Relaxed structures: Mg2Sc2Ag3Zn

The amount of Cd in Mg2Sc2Ag3Zn was varied, by putting it in place of one Mg atom in cells of 32 and 16 atoms. In each cell the atoms and the lattice relaxed.

Mg2Sc2Ag3Zn (P-4m2), relaxed in r2SCAN+D3(BJ) (our DFT code):
{"group": "P-4m2", "cell": {"a": 4.674, "c": 6.636}, "sites": [["Ag", "1a", 0, 0, 0], ["Ag", "1b", 0.5, 0.5, 0], ["Ag", "1c", 0.5, 0.5, 0.5], ["Mg", "2g", 0, 0.5, 0.7485], ["Sc", "2g", 0, 0.5, 0.2546], ["Zn", "1d", 0, 0, 0.5]]}

Mg2Sc2Ag3Zn (P-4m2), relaxed in HSEsol (our DFT code):
{"group": "P-4m2", "cell": {"a": 4.687, "c": 6.662}, "sites": [["Ag", "1a", 0, 0, 0], ["Ag", "1b", 0.5, 0.5, 0], ["Ag", "1c", 0.5, 0.5, 0.5], ["Mg", "2g", 0, 0.5, 0.7495], ["Sc", "2g", 0, 0.5, 0.2535], ["Zn", "1d", 0, 0, 0.5]]}

Mg2Sc2Ag3Zn (P-4m2), relaxed in HSE06 (our DFT code):
{"group": "P-4m2", "cell": {"a": 4.741, "c": 6.736}, "sites": [["Ag", "1a", 0, 0, 0], ["Ag", "1b", 0.5, 0.5, 0], ["Ag", "1c", 0.5, 0.5, 0.5], ["Mg", "2g", 0, 0.5, 0.7495], ["Sc", "2g", 0, 0.5, 0.2535], ["Zn", "1d", 0, 0, 0.5]]}

Cd substituting for Mg in Mg2Sc2Ag3Zn (P-4m2), 12.5% Cd, relaxed in r2SCAN (our DFT code):
32
Lattice="0 9.4192 0 -9.4378 0 0 4.7189 4.7096 6.6823" pbc="T T T"
Ag -4.719 0.023 0.019
Ag -4.719 4.687 0.019
Ag -7.105 7.064 0.022
Ag -2.333 7.064 0.022
Sc -4.719 2.355 1.691
Sc 0 2.355 1.714
Mg -7.08 4.71 1.683
Mg -2.357 4.71 1.683
Sc -4.719 7.064 1.681
Sc 0 7.064 1.71
Mg -7.08 9.418 1.683
Mg -2.357 9.418 1.683
Ag -7.039 2.355 3.314
Ag -2.399 2.355 3.314
Zn -4.719 4.71 3.344
Zn 0 4.723 3.334
Ag -7.068 7.064 3.346
Ag -2.369 7.064 3.346
Zn -4.719 9.419 3.344
Zn 0 9.406 3.334
Sc -2.348 4.696 4.984
Sc 2.348 4.696 4.984
Mg -4.719 7.064 5.001
Mg 0 7.064 5.001
Sc -2.348 9.433 4.984
Sc 2.348 9.433 4.984
Mg -4.719 11.774 5.003
Cd 0 11.774 4.979
Ag -4.719 4.709 6.677
Ag -2.365 7.064 6.68
Ag 2.365 7.064 6.68
Ag -4.719 9.42 6.677

Cd substituting for Mg in Mg2Sc2Ag3Zn (P-4m2), 12.5% Cd, relaxed in PBEsol (our DFT code):
32
Lattice="0 9.3439 0 -9.3637 0 0 4.6818 4.672 6.6247" pbc="T T T"
Ag -4.682 0.023 0.017
Ag -4.682 4.649 0.017
Ag -7.05 7.008 0.022
Ag -2.314 7.008 0.022
Sc -4.682 2.336 1.677
Sc 0 2.336 1.697
Mg -7.025 4.673 1.663
Mg -2.339 4.673 1.663
Sc -4.682 7.008 1.66
Sc 0 7.008 1.698
Mg -7.025 9.343 1.663
Mg -2.339 9.343 1.663
Ag -6.988 2.336 3.287
Ag -2.376 2.336 3.287
Zn -4.682 4.675 3.315
Zn 0 4.68 3.308
Ag -7.01 7.008 3.317
Ag -2.354 7.008 3.317
Zn -4.682 9.341 3.315
Zn 0 9.336 3.308
Sc -2.328 4.657 4.942
Sc 2.328 4.657 4.942
Sc -2.328 9.359 4.942
Sc 2.328 9.359 4.942
Cd 0 11.68 4.939
Mg -4.682 7.008 4.964
Mg 0 7.008 4.962
Mg -4.682 11.68 4.963
Ag -4.682 4.669 6.62
Ag -2.345 7.008 6.622
Ag 2.345 7.008 6.622
Ag -4.682 9.347 6.62

Cd substituting for Mg in Mg2Sc2Ag3Zn (P-4m2), 12.5% Cd, relaxed in r2SCAN+D3(BJ) (our DFT code):
32
Lattice="0 9.3374 0 -9.3563 0 0 4.6781 4.6687 6.6389" pbc="T T T"
Ag -4.678 0.024 0.02
Ag -4.678 4.645 0.02
Ag -7.045 7.003 0.023
Ag -2.311 7.003 0.023
Sc -4.678 2.334 1.68
Sc 0 2.334 1.704
Mg -7.019 4.669 1.671
Mg -2.337 4.669 1.671
Sc -4.678 7.003 1.671
Sc 0 7.003 1.701
Mg -7.019 9.337 1.671
Mg -2.337 9.337 1.671
Ag -6.976 2.334 3.292
Ag -2.38 2.334 3.292
Zn -4.678 4.668 3.322
Zn 0 4.683 3.312
Ag -7.007 7.003 3.324
Ag -2.349 7.003 3.324
Zn -4.678 9.338 3.322
Zn 0 9.323 3.312
Cd 0 11.672 4.946
Sc -2.327 4.655 4.951
Sc 2.327 4.655 4.951
Mg -4.678 7.003 4.969
Mg 0 7.003 4.969
Sc -2.327 9.351 4.951
Sc 2.327 9.351 4.951
Mg -4.678 11.672 4.971
Ag -4.678 4.668 6.634
Ag -2.344 7.003 6.636
Ag 2.344 7.003 6.636
Ag -4.678 9.338 6.634

Cd substituting for Mg in Mg2Sc2Ag3Zn (P-4m2), 12.5% Cd, relaxed in HSEsol (our DFT code):
32
Lattice="0 9.3675 0 -9.3905 0 0 4.6953 4.6837 6.6496" pbc="T T T"
Ag -4.695 0.02 0.015
Ag -7.045 2.342 -0.001
Ag -2.345 2.342 -0.001
Ag -4.695 4.664 0.015
Ag -7.067 7.026 0.021
Ag -2.323 7.026 0.021
Sc -4.695 2.342 1.679
Sc 0 2.342 1.697
Mg -7.044 4.684 1.671
Mg -2.346 4.684 1.671
Sc -4.695 7.026 1.664
Sc 0 7.026 1.698
Mg -7.044 9.367 1.671
Mg -2.346 9.367 1.671
Ag -7.008 2.342 3.299
Ag -2.382 2.342 3.299
Zn -4.695 4.683 3.327
Zn 0 4.692 3.321
Ag -7.034 7.026 3.328
Ag -2.356 7.026 3.328
Zn -4.695 9.368 3.327
Zn 0 9.359 3.321
Sc -2.337 4.67 4.965
Sc 2.337 4.67 4.965
Mg -4.695 7.026 4.981
Mg 0 7.026 4.98
Sc -2.337 9.381 4.965
Sc 2.337 9.381 4.965
Mg -4.695 11.709 4.981
Cd 0 11.709 4.955
Ag -4.695 9.373 6.646
Ag -4.695 14.046 6.646

Cd substituting for Mg in Mg2Sc2Ag3Zn (P-4m2), 12.5% Cd, relaxed in HSE06 (our DFT code):
32
Lattice="0 9.4755 0 -9.4984 0 0 4.7492 4.7377 6.7302" pbc="T T T"
Ag -4.749 0.024 0.019
Ag -4.749 4.714 0.019
Ag -7.152 7.107 0.024
Ag -2.347 7.107 0.024
Sc -4.749 2.369 1.699
Sc 0 2.369 1.719
Mg -7.126 4.738 1.692
Mg -2.373 4.738 1.692
Sc -4.749 7.107 1.687
Sc 0 7.107 1.718
Mg -7.126 9.475 1.692
Mg -2.373 9.475 1.692
Ag -7.084 2.369 3.337
Ag -2.414 2.369 3.337
Zn -4.749 4.737 3.367
Zn 0 4.752 3.358
Ag -7.116 7.107 3.369
Ag -2.382 7.107 3.369
Zn -4.749 9.476 3.367
Zn 0 9.461 3.358
Sc -2.364 4.724 5.025
Sc 2.364 4.724 5.025
Mg -4.749 7.107 5.039
Mg 0 7.107 5.04
Sc -2.364 9.489 5.025
Sc 2.364 9.489 5.025
Mg -4.749 11.844 5.042
Cd 0 11.844 5.015
Ag -2.378 7.107 6.729
Ag 2.378 7.107 6.729
Ag -4.749 9.48 6.726
Ag -4.749 14.209 6.726

Cd substituting for Mg in Mg2Sc2Ag3Zn (P-4m2), 25% Cd, relaxed in r2SCAN (our DFT code):
16
Lattice="-4.7225 4.7065 0 -4.7225 -4.7065 0 4.7225 0 6.6806" pbc="T T T"
Ag -4.722 -4.665 0.015
Ag -7.044 -2.353 0.02
Ag -2.401 -2.353 0.02
Ag -4.722 -0.042 0.015
Sc -4.722 -2.353 1.735
Mg -7.084 0 1.683
Mg -2.361 0 1.683
Sc -4.722 2.353 1.667
Ag -2.306 -2.353 3.318
Zn -4.722 0.038 3.335
Zn 0 -0.038 3.335
Ag -2.417 2.353 3.318
Mg 0 -2.353 5.004
Sc -2.361 0 4.98
Sc 2.361 0 4.98
Cd 0 2.353 4.978

Cd substituting for Mg in Mg2Sc2Ag3Zn (P-4m2), 25% Cd, relaxed in PBEsol (our DFT code):
16
Lattice="-4.6863 4.6688 0 -4.6863 -4.6688 0 4.6863 0 6.617" pbc="T T T"
Ag -4.686 -4.628 0.013
Ag -6.991 -2.334 0.019
Ag -2.382 -2.334 0.019
Ag -4.686 -0.04 0.013
Sc -4.686 2.334 1.648
Sc -4.686 -2.334 1.718
Mg -7.029 0 1.663
Mg -2.343 0 1.663
Ag -2.29 -2.334 3.287
Zn -4.686 0.036 3.305
Zn 0 -0.036 3.305
Ag -2.396 2.334 3.287
Sc -2.343 0 4.935
Sc 2.343 0 4.935
Cd 0 2.334 4.931
Mg 0 -2.334 4.96

Cd substituting for Mg in Mg2Sc2Ag3Zn (P-4m2), 25% Cd, relaxed in r2SCAN+D3(BJ) (our DFT code):
16
Lattice="-4.6861 4.6693 0 -4.6861 -4.6693 0 4.6861 0 6.625" pbc="T T T"
Ag -4.686 -4.626 0.016
Ag -6.987 -2.335 0.02
Ag -2.385 -2.335 0.02
Ag -4.686 -0.044 0.016
Sc -4.686 -2.335 1.727
Mg -7.029 0 1.671
Mg -2.343 0 1.671
Sc -4.686 2.335 1.65
Ag -2.283 -2.335 3.289
Zn -4.686 0.042 3.306
Zn 0 -0.042 3.306
Ag -2.403 2.335 3.289
Sc -2.343 0 4.937
Sc 2.343 0 4.937
Cd 0 2.335 4.933
Mg 0 -2.335 4.961

Cd substituting for Mg in Mg2Sc2Ag3Zn (P-4m2), 25% Cd, relaxed in HSEsol (our DFT code):
16
Lattice="-4.6997 4.6799 0 -4.6997 -4.6799 0 4.6997 0 6.6431" pbc="T T T"
Ag -4.7 -4.642 0.012
Ag -7.013 -2.34 0.021
Ag -2.386 -2.34 0.021
Ag -4.7 -0.038 0.012
Sc -4.7 -2.34 1.714
Mg -7.05 0 1.669
Mg -2.35 0 1.669
Sc -4.7 2.34 1.656
Ag -2.298 -2.34 3.299
Zn -4.7 0.035 3.319
Zn 0 -0.035 3.319
Ag -2.402 2.34 3.299
Cd 0 2.34 4.949
Mg 0 -2.34 4.981
Sc -2.35 0 4.959
Sc 2.35 0 4.959

Cd substituting for Mg in Mg2Sc2Ag3Zn (P-4m2), 25% Cd, relaxed in HSE06 (our DFT code):
16
Lattice="-4.7553 4.7365 0 -4.7553 -4.7365 0 4.7553 0 6.7237" pbc="T T T"
Ag -4.755 -4.69 0.016
Ag -7.089 -2.368 0.023
Ag -2.422 -2.368 0.023
Ag -4.755 -0.047 0.016
Sc -4.755 -2.368 1.741
Mg -7.133 0 1.69
Mg -2.378 0 1.69
Sc -4.755 2.368 1.67
Ag -2.318 -2.368 3.337
Ag -2.437 2.368 3.337
Zn -4.755 0.042 3.356
Zn 0 -0.042 3.356
Mg 0 -2.368 5.04
Sc -2.378 0 5.018
Sc 2.378 0 5.018
Cd 0 2.368 5.011

Cd substituting for Mg in Mg2Sc2Ag3Zn (P-4m2), 25% Cd, relaxed in LDA (CP2K):
16
Lattice="-4.6433 4.6204 0 -4.6433 -4.6204 0 4.6433 0 6.5464" pbc="T T T"
Ag -4.643 -4.585 0.011
Ag -6.931 -2.31 0.019
Ag -2.356 -2.31 0.019
Ag -4.643 -0.035 0.011
Mg -6.965 0 1.647
Mg -2.322 0 1.647
Sc -4.643 2.31 1.632
Sc -4.643 -2.31 1.697
Ag -2.268 -2.31 3.251
Zn -4.643 0.029 3.276
Zn 0 -0.029 3.276
Ag -2.375 2.31 3.251
Mg 0 -2.31 4.908
Sc -2.322 0 4.883
Sc 2.322 0 4.883
Cd 0 2.31 4.868
